Computed properties of Ti2SiSn (I-4m2)

This crystal was built from Ti2AlSn (I-4m2) by replacing Al by Si.

Structure relaxed by r2SCAN in our DFT code. Relaxed separately: the hybrid HSE06 (our DFT code).

Computing times, on virtual CPUs of a shared Intel Xeon server
Method | k-points | One run
r2SCAN (our DFT code) | 10×10×10 | 79 s on 1 CPU
rSCAN (GPAW) | 10×10×10 | not given
HSE06 (our DFT code) | 8×8×8 | 2.2 min on 2 CPUs
One run is the wall time to compute the 4-atom cell from scratch, at fixed geometry with those k-points, plus any analysis of its bands, orbitals and charges, which differs between methods.

The plasma energy is the unscreened one, from the bands' slopes on the Fermi surface, which was sampled on a fine grid of its own, and not on the k-mesh. It is not the plasmon's energy, which is shifted by transitions between bands. Among metals that have been measured, Drude fits to optical data mostly come within 10% of such values for simple and noble metals. They are up to about 40% lower for transition metals and their compounds, and lower still for strongly correlated ones. The mean over directions is a root mean square. The resistivity is only the part that phonons cause in a perfect, ordered crystal, by the Boltzmann equation with harmonic phonons and no thermal expansion. In tests, half of 74 compounds measured 1.1 to 2 times r2SCAN's value, or 1.2 to 2.1 times PBEsol's, in part from their defects. A quarter measured more, carbides often several times as much, and a few about a third less than was computed. The mean over directions is the inverse of the mean conductivity, and is near a polycrystal's value. HSE06 tends to make a metal's bands too wide and its moments too large, so a GGA is often nearer to measurement.

data_Ti2SiSn
_symmetry_space_group_name_H-M 'I-4m2'
_symmetry_Int_Tables_number 119
_cell_length_a 3.896
_cell_length_b 3.896
_cell_length_c 8.892
_cell_angle_alpha 90
_cell_angle_beta 90
_cell_angle_gamma 90
loop_
_atom_site_label
_atom_site_fract_x
_atom_site_fract_y
_atom_site_fract_z
Si1 0 0 0.5
Ti1 0 0 0
Ti2 0.5 0 0.25
Sn1 0 0.5 0.25

Property | r2SCAN | HSE06
Formation energy (eV/atom) | −0.364 | −0.375
Volume per atom (Å³) | 16.87 | 16.65
Resistivity from phonons at 300 K (mean over directions), in μΩ cm | 43.2 | n/a
Drude plasma energy (mean over directions), in eV | 4.02 | n/a

It has no band gap in r2SCAN, and the states at the Fermi level are mainly Ti d. It has none in HSE06 either.

At 0 K, r2SCAN finds no imaginary vibration in a supercell of 256 atoms.